Relaxed structures: In5Sn

Biaxial strain was applied to In5Sn in the (010) plane. Positive strain is tensile. Indices refer to the conventional cell of the ordered crystal (C2/m). On the tetragonal axes of the simpler crystal in which In and Sn aren't told apart, (010) is of the type {100}. The atoms and the rest of the lattice relaxed, so that the only stress is the imposed one.

In5Sn (C2/m), relaxed in PBEsol (VASP):
{"group": "C2/m", "cell": {"a": 16.703, "b": 3.423, "c": 5.584, "beta": 104.41}, "sites": [["In", "2a", 0, 0, 0], ["In", "4i", 0.1664, 0, 0.501], ["In", "4i", 0.1674, 0.5, 0.0042], ["Sn", "2d", 0, 0.5, 0.5]]}

In5Sn (C2/m), -1.5% biaxial strain in the (010) plane, relaxed in PBEsol (VASP):
{"group": "C2/m", "cell": {"a": 16.453, "b": 3.5, "c": 5.499, "beta": 104.4}, "sites": [["In", "2a", 0, 0, 0], ["In", "4i", 0.1662, 0, 0.499], ["In", "4i", 0.1673, 0.5, 0.0025], ["Sn", "2d", 0, 0.5, 0.5]]}

In5Sn (C2/m), -0.75% biaxial strain in the (010) plane, relaxed in PBEsol (VASP):
{"group": "C2/m", "cell": {"a": 16.578, "b": 3.456, "c": 5.541, "beta": 104.4}, "sites": [["In", "2a", 0, 0, 0], ["In", "4i", 0.1664, 0, 0.5002], ["In", "4i", 0.1674, 0.5, 0.0034], ["Sn", "2d", 0, 0.5, 0.5]]}

In5Sn (C2/m), +0.75% biaxial strain in the (010) plane, relaxed in PBEsol (VASP):
{"group": "C2/m", "cell": {"a": 16.829, "b": 3.392, "c": 5.625, "beta": 104.4}, "sites": [["In", "2a", 0, 0, 0], ["In", "4i", 0.1664, 0, 0.501], ["In", "4i", 0.1673, 0.5, 0.0043], ["Sn", "2d", 0, 0.5, 0.5]]}

In5Sn (C2/m), +1.5% biaxial strain in the (010) plane, relaxed in PBEsol (VASP):
{"group": "C2/m", "cell": {"a": 16.954, "b": 3.351, "c": 5.667, "beta": 104.4}, "sites": [["In", "2a", 0, 0, 0], ["In", "4i", 0.1664, 0, 0.5012], ["In", "4i", 0.1671, 0.5, 0.004], ["Sn", "2d", 0, 0.5, 0.5]]}

In5Sn (C2/m), +1.5% biaxial strain in the (010) plane, other dimensions held, relaxed in PBEsol (VASP):
{"group": "C2/m", "cell": {"a": 16.954, "b": 3.423, "c": 5.667, "beta": 104.4}, "sites": [["In", "2a", 0, 0, 0], ["In", "4i", 0.1662, 0, 0.5008], ["In", "4i", 0.1673, 0.5, 0.0043], ["Sn", "2d", 0, 0.5, 0.5]]}
